Relaxed structures: HgS

Shear strain was applied to HgS between [0001] and [1-100]. The strain is the decrease of the right angle between them, in hundredths of a radian. Only the atoms relaxed in the strained cells.

HgS (P3221), +0.75% shear strain between [0001] and [1-100], relaxed in HSE06+D3 (VASP):
{"group": "C2", "cell": {"a": 7.414, "b": 4.28, "c": 9.619, "beta": 90.43}, "sites": [["Hg", "2a", 0, 0.2556, 0], ["Hg", "4c", 0.128, 0.8721, 0.3338], ["S", "2b", 0, 0.5319, 0.5], ["S", "4c", 0.2346, 0.2342, 0.1677]]}

HgS (P3221), +0.75% shear strain between [0001] and [1-100], relaxed in rVV10 (our DFT code):
{"group": "C2", "cell": {"a": 7.337, "b": 4.236, "c": 9.676, "beta": 90.43}, "sites": [["Hg", "2a", 0, 0.279, 0], ["Hg", "4c", 0.1397, 0.8602, 0.3337], ["S", "2b", 0, 0.5056, 0.5], ["S", "4c", 0.2475, 0.2475, 0.1675]]}

HgS (P3221), +0.75% shear strain between [0001] and [1-100], relaxed in r2SCAN+D3(BJ) (our DFT code):
{"group": "C2", "cell": {"a": 7.239, "b": 4.179, "c": 9.549, "beta": 90.43}, "sites": [["Hg", "2a", 0, 0.2714, 0], ["Hg", "4c", 0.136, 0.8641, 0.3337], ["S", "2b", 0, 0.5127, 0.5], ["S", "4c", 0.244, 0.2439, 0.1675]]}

HgS (P3221), +0.75% shear strain between [0001] and [1-100], relaxed in LDA (SIESTA):
{"group": "C2", "cell": {"a": 6.834, "b": 3.946, "c": 9.318, "beta": 90.43}, "sites": [["Hg", "2a", 0, 0.3404, 0], ["Hg", "4c", 0.1697, 0.8295, 0.3334], ["S", "2b", 0, 0.4451, 0.5], ["S", "4c", 0.2221, 0.7777, 0.8327]]}

HgS (P3221), +1.5% shear strain between [0001] and [1-100], relaxed in HSE06+D3 (VASP):
{"group": "C2", "cell": {"a": 7.414, "b": 4.28, "c": 9.619, "beta": 90.86}, "sites": [["Hg", "2a", 0, 0.2555, 0], ["Hg", "4c", 0.1282, 0.8719, 0.3342], ["S", "2b", 0, 0.5319, 0.5], ["S", "4c", 0.2348, 0.2344, 0.1685]]}

HgS (P3221), +1.5% shear strain between [0001] and [1-100], relaxed in rVV10 (our DFT code):
{"group": "C2", "cell": {"a": 7.337, "b": 4.236, "c": 9.676, "beta": 90.86}, "sites": [["Hg", "2a", 0, 0.2787, 0], ["Hg", "4c", 0.1397, 0.8601, 0.334], ["S", "2b", 0, 0.506, 0.5], ["S", "4c", 0.2476, 0.2476, 0.1684]]}

HgS (P3221), +1.5% shear strain between [0001] and [1-100], relaxed in r2SCAN+D3(BJ) (our DFT code):
{"group": "C2", "cell": {"a": 7.239, "b": 4.179, "c": 9.549, "beta": 90.86}, "sites": [["Hg", "2a", 0, 0.2711, 0], ["Hg", "4c", 0.1361, 0.864, 0.3341], ["S", "2b", 0, 0.513, 0.5], ["S", "4c", 0.2442, 0.244, 0.1684]]}

HgS (P3221), +1.5% shear strain between [0001] and [1-100], relaxed in LDA (SIESTA):
{"group": "C2", "cell": {"a": 6.834, "b": 3.946, "c": 9.318, "beta": 90.86}, "sites": [["Hg", "2a", 0, 0.3413, 0], ["Hg", "4c", 0.1691, 0.829, 0.3333], ["S", "2b", 0, 0.4456, 0.5], ["S", "4c", 0.222, 0.7775, 0.8321]]}

HgS (P3221), +2.25% shear strain between [0001] and [1-100], relaxed in HSE06+D3 (VASP):
{"group": "C2", "cell": {"a": 7.414, "b": 4.28, "c": 9.619, "beta": 91.29}, "sites": [["Hg", "2a", 0, 0.2553, 0], ["Hg", "4c", 0.1283, 0.8718, 0.3346], ["S", "2b", 0, 0.5322, 0.5], ["S", "4c", 0.2348, 0.2344, 0.1695]]}

HgS (P3221), +2.25% shear strain between [0001] and [1-100], relaxed in rVV10 (our DFT code):
{"group": "C2", "cell": {"a": 7.338, "b": 4.236, "c": 9.676, "beta": 91.29}, "sites": [["Hg", "2a", 0, 0.2785, 0], ["Hg", "4c", 0.1397, 0.8598, 0.3343], ["S", "2b", 0, 0.5063, 0.5], ["S", "4c", 0.2476, 0.2478, 0.1693]]}

HgS (P3221), +2.25% shear strain between [0001] and [1-100], relaxed in r2SCAN+D3(BJ) (our DFT code):
{"group": "C2", "cell": {"a": 7.239, "b": 4.179, "c": 9.55, "beta": 91.29}, "sites": [["Hg", "2a", 0, 0.2708, 0], ["Hg", "4c", 0.1361, 0.8638, 0.3345], ["S", "2b", 0, 0.5134, 0.5], ["S", "4c", 0.2443, 0.244, 0.1693]]}

HgS (P3221), +2.25% shear strain between [0001] and [1-100], relaxed in LDA (VASP):
{"group": "C2", "cell": {"a": 7.002, "b": 4.042, "c": 9.311, "beta": 91.29}, "sites": [["Hg", "2a", 0, 0.3169, 0], ["Hg", "4c", 0.1593, 0.8393, 0.3339], ["S", "2b", 0, 0.4796, 0.5], ["S", "4c", 0.2389, 0.7625, 0.8308]]}
